Relaxed structures: RhPt8Al2

Films of RhPt8Al2 were cut with (001) or (100) faces. Each has the bulk's composition, and bare surfaces. Indices refer to the conventional cell of the ordered crystal (C2/m). The in-plane lattice was held at the bulk's, and all atoms relaxed.

RhPt8Al2 (C2/m), relaxed in PBEsol:
{"group": "C2/m", "cell": {"a": 13.899, "b": 3.908, "c": 6.201, "beta": 107.44}, "sites": [["Al", "4i", 0.2221, 0.5, 0.6519], ["Pt", "4i", 0.0458, 0.5, 0.7299], ["Pt", "4i", 0.0988, 0, 0.459], ["Pt", "4i", 0.1479, 0.5, 0.2098], ["Pt", "4i", 0.1785, 0, 0.9215], ["Rh", "2a", 0, 0, 0]]}

The (001) surface of RhPt8Al2 (C2/m), 11.8 Å film, relaxed in r2SCAN:
22
Lattice="7.2515 -0.0002 0 -1.0625 3.7791 0 0 0 24.3475" pbc="T T F"
Pt 2.269 0.638 6.649
Al 4.927 1.385 7.301
Pt 0.225 2.102 7.577
Pt 2.937 2.865 7.914
Pt 5.47 3.577 8.606
Rh 1.796 0.505 9.24
Pt 4.332 1.218 9.725
Pt -0.364 1.937 10.448
Pt 2.363 2.703 10.818
Al 4.883 3.412 11.222
Pt 1.272 0.358 11.902
Pt 4.117 1.158 12.445
Al 6.695 1.882 13.126
Pt 1.964 2.591 13.529
Pt 4.691 3.358 13.9
Pt 1.058 0.297 14.622
Rh 3.593 1.01 15.108
Pt 6.109 1.717 15.741
Pt 1.39 2.43 16.433
Pt 4.102 3.192 16.771
Al 0.463 0.13 17.046
Pt 3.121 0.877 17.698

The (001) surface of RhPt8Al2 (C2/m), 11.8 Å film, relaxed in PBEsol:
22
Lattice="7.2188 -0.0001 0 -1.0576 3.7619 0 0 0 24.3475" pbc="T T F"
Pt 2.291 0.644 6.677
Al 4.886 1.374 7.293
Pt 0.245 2.099 7.603
Pt 2.896 2.844 7.993
Pt 5.442 3.559 8.599
Rh 1.787 0.502 9.256
Pt 4.325 1.216 9.743
Pt -0.343 1.933 10.425
Pt 2.354 2.691 10.829
Al 4.872 3.399 11.226
Pt 1.269 0.357 11.901
Pt 4.096 1.151 12.446
Al 6.654 1.871 13.122
Pt 1.954 2.579 13.519
Pt 4.651 3.337 13.922
Pt 1.04 0.292 14.604
Rh 3.579 1.006 15.091
Pt 6.085 1.711 15.748
Pt 1.411 2.426 16.355
Pt 4.062 3.172 16.744
Al 0.479 0.135 17.054
Pt 3.074 0.864 17.67

The (100) surface of RhPt8Al2 (C2/m), 13.3 Å film, relaxed in r2SCAN:
22
Lattice="3.9256 0 0 0 6.2367 0 0 0 25.5211" pbc="T T F"
Al 0 5.195 6.757
Pt 1.963 0.713 7.054
Pt 0 2.641 7.433
Pt 1.963 4.406 8.086
Pt 0 0.251 8.889
Rh 1.963 2.098 9.406
Pt 0 3.973 10.04
Pt 1.963 5.896 10.791
Pt 0 1.403 11.451
Pt 1.963 3.304 11.795
Al 0 5.182 12.364
Al 1.963 1.1 13.157
Pt 0 2.978 13.726
Pt 1.963 4.879 14.07
Pt 0 0.386 14.73
Pt 1.963 2.309 15.482
Rh 0 4.184 16.115
Pt 1.963 6.031 16.633
Pt 0 1.876 17.435
Pt 1.963 3.641 18.088
Pt 0 5.569 18.467
Al 1.963 1.087 18.764

The (100) surface of RhPt8Al2 (C2/m), 13.3 Å film, relaxed in PBEsol:
22
Lattice="3.9077 0 0 0 6.2011 0 0 0 25.5211" pbc="T T F"
Al 0 5.174 6.745
Pt 1.954 0.73 7.08
Pt 0 2.629 7.487
Pt 1.954 4.405 8.115
Pt 0 0.246 8.898
Rh 1.954 2.092 9.422
Pt 0 3.951 10.046
Pt 1.954 5.865 10.783
Pt 0 1.414 11.426
Pt 1.954 3.304 11.804
Al 0 5.16 12.374
Al 1.954 1.087 13.147
Pt 0 2.942 13.717
Pt 1.954 4.832 14.095
Pt 0 0.381 14.738
Pt 1.954 2.295 15.476
Rh 0 4.154 16.099
Pt 1.954 6 16.623
Pt 0 1.841 17.406
Pt 1.954 3.617 18.034
Pt 0 5.517 18.441
Al 1.954 1.072 18.776
